Mn2Ir4HgGe (R-3m)

Mn2Ir4HgGe was derived from Mn2Co4HgGe (C2/m; itself made from Ni2MnGa by substitution) by replacing Co by Ir.

VASP relaxed the cell in PBE, with PBE PAW potentials (Mn_pv, Ge_d, Ir, Hg), a 500 eV cutoff, Gaussian smearing of 0.1 eV. That geometry also served for r2SCAN (our DFT code). A copy was also relaxed with the machine-learned potential SevenNet-l3i5 and LDA (our DFT code).

Computing times, on virtual CPUs of a shared Intel Xeon (Granite Rapids) server
Method | k-points | One run
PBE (VASP) | 10×10×10 | not given
LDA (our DFT code) | 10×10×10 | 2.7 min on 2 CPUs
r2SCAN (our DFT code) | 10×10×10 | 2.3 min on 4 CPUs
SevenNet-l3i5 | n/a | under 1 s on 1 CPU
One run is the wall time to compute the 8-atom cell from scratch, at fixed geometry with those k-points, plus any analysis of its bands, orbitals and charges, which differs between methods.

The density of states is a broadened average over interpolated bands, and can be 20% or more from the value at the Fermi level itself. The formation energy's elemental references include antiferromagnetic fcc Mn. The spins were started parallel, and another order may lie lower.

Property | PBE | SevenNet-l3i5 | r2SCAN | LDA
Formation energy (eV/atom) | 0.015 | 0.013 | n/a | 0.099
Spin moment per atom (μB) | 1.02 | n/a | 1.06 | 1.01
Volume per atom (Å³) | 15.03 | 14.80 | n/a | 14.07
Bulk modulus (GPa) | n/a | 145 | n/a | n/a
Density of states at E_F (states/eV per atom) | 0.60 | n/a | 0.49 | 0.60

It has no band gap in PBE, and the states at the Fermi level are mainly Ir d and Mn d. Local-orbital PBE in the program SIESTA disagrees on the formation energy, giving −0.135 eV/atom.

At 0 K, SevenNet-l3i5 finds it unstable, with imaginary vibration in a supercell of 32 atoms (down to 25i cm⁻¹).

The crystal is trigonal (R-3m). Its primitive cell in extended XYZ format, in Å:
8
Lattice="3.7852 -2.1909 0.2684 3.7852 2.1909 0.2684 -3.0347 0 7.0323" pbc="T T T"
Mn -0.379 0 5.342
Mn 4.914 0 2.227
Ir 4.711 0 5.099
Ir 2.066 0 6.629
Ir 2.469 0 0.94
Ir -0.175 0 2.47
Ge 0 0 0
Hg 2.268 0 3.785